Crystal record: MgNd4Co (F-43m)

The starting structure is Materials Project mp-1210019.

Method
VASP relaxed the atoms and the lattice in PBE, with PBE PAW potentials (Mg, Co, Nd_3), a 520 eV cutoff, Gaussian smearing of 0.1 eV and 3×3×3 k-points along the computed cell's own vectors. The spins are collinear and spin–orbit coupling is left out, so no moment has an orbital part. An atom's moment is the part within a sphere round it, so the atoms' moments needn't add up to the cell's.

Computing times, on virtual CPUs of a shared Intel Xeon server
Method | k-points | Work | Runs | Total CPU time
PBE (VASP) | 3×3×3 | 1 cell of 24 atoms, relaxed | 4 | 3.3 h
A total includes any relaxation, mostly from another method's geometry, and further runs for band edges, spin states, other properties or references, whose cells and meshes can differ.

The 4f electrons of Nd are frozen in the core, as in Nd³⁺, so no computed moment includes theirs. By Hund's rules the free ion has 3.27 μB, from spin and orbit together, and a crystal's field can lower that. The PBE formation energy is against the pure elements, each relaxed by the same method, and has no fitted corrections. In a test on known compounds, such values lay typically 0.05 eV per atom from measured enthalpies, and over 0.18 in one case of ten. It doesn't show whether the crystal is stable against other compounds.

Results
Property | Method and value
Net spin moment of the 24-atom cell, without the 4f electrons of Nd | PBE gives 0.00 μB
Formation energy | PBE gives −0.100 eV/atom
Volume | PBE gives 28.48 Å³ per atom

In PBE the state given has no atom with a moment of 0.1 μB or more, and no gap or one of under 0.1 eV. Its spins started with sizes of 2.5 μB on Co. The crystal was first relaxed from a start with parallel spins, and two other patterns of signs were then tried at that geometry. Both ended with much the same moments as the first. An order that wasn't tried may lie lower. The relaxation kept the symmetry of the atoms and their starting spins. Any distortions of under 0.02 Å were then averaged out.

Structure
The crystal is cubic, F-43m (No. 216), with a = 13.983 Å. These and the sites are of the conventional cell, and the computed one has 24 atoms.

Element | Site | Position | Spin moment in PBE, without the 4f electrons of Nd (μB)
Mg | 16e | 0.0788, 0.0788, 0.5788 | 0.00
Co | 16e | 0.1410, 0.1410, 0.1410 | 0.00
Nd | 16e | 0.1553, 0.1553, 0.3447 | 0.00
Nd | 24g | 0.0615, 1/4, 3/4 | 0.00
Nd | 24f | 0, 0, 0.1875 | 0.00